Crystal record: Mn4Fe4Ni (I4/mmm)

This crystal was derived from Fe8Co (I4/mmm) by replacing 50% of the Fe by Mn in an ordered pattern, then replacing Co by Ni.

PBEsol: plane-wave DFT (VASP), gave the structure
MACE-MPA-0: machine-learned potential, relaxed for itself
r2SCAN: meta-GGA DFT (VASP), at the PBEsol geometry

Computing times, on virtual CPUs of a shared Intel Xeon server
Method | k-points | One run
PBEsol (VASP) | 11×11×11 | not given
r2SCAN (VASP) | 11×11×11 | not given
MACE-MPA-0 | n/a | under 1 s on 1 CPU
PBEsol+DMFT (w2dynamics) | 12×12×12 | 16 min on 16 CPUs
One run is the wall time to compute the 9-atom cell from scratch, at fixed geometry with those k-points, plus any analysis of its bands, orbitals and charges, which differs between methods. DMFT's k-points and times are for primitive cells, which can have fewer atoms, and one run covers its bands and all the iterations of its loop.

The formation energy's elemental references include antiferromagnetic fcc Mn. The density of states is a broadened average over interpolated bands, and can be 20% or more from the value at the Fermi level itself. The spins were started parallel, and another order may lie lower.

Property | PBEsol | MACE-MPA-0 | r2SCAN
Formation energy (eV/atom) | 0.089 | 0.063 | n/a
Spin moment per atom (μB) | 1.22 | n/a | 1.96
Volume per atom (Å³) | 10.63 | 11.62 | n/a
Bulk modulus (GPa) | n/a | 90 | n/a
Density of states at E_F (states/eV per atom) | 1.33 | n/a | 0.85

It has no band gap in PBEsol, and the states at the Fermi level are mainly Mn d and Fe d. The force field MEAM disagrees on the bulk modulus, giving 151 GPa. Dynamical mean-field theory (PBEsol+DMFT in w2dynamics; U = 6.6 eV and J = 0.82 eV on Fe d; U = 6 eV and J = 0.76 eV on Mn d; U = 8.5 eV and J = 0.93 eV on Ni d) describes the paramagnet at 600 K. Such results depend on U and J. The paramagnet is a bad metal, in which d electrons of Fe scatter too strongly to form quasiparticles, so it has no mass enhancement. It has unscreened d moments of up to 1.5 μB.

At 0 K, MACE-MPA-0 finds no imaginary vibration in a supercell of 18 atoms. In PBEsol it is unstable against its elements.

The crystal is tetragonal (I4/mmm). Its primitive cell in POSCAR format:
Mn4Fe4Ni
1.0
0 0 -2.8578
4.0915 -4.0915 -1.4289
-4.0915 -4.0915 1.4289
Mn Fe Ni
4 4 1
Direct
0.6712 0 0.3423
0.3288 0 0.6577
0.3288 0.3423 0
0.6712 0.6577 0
0.67 0.33 0.67
0.33 0.67 0.33
0 0.67 0.67
0 0.33 0.33
0 0 0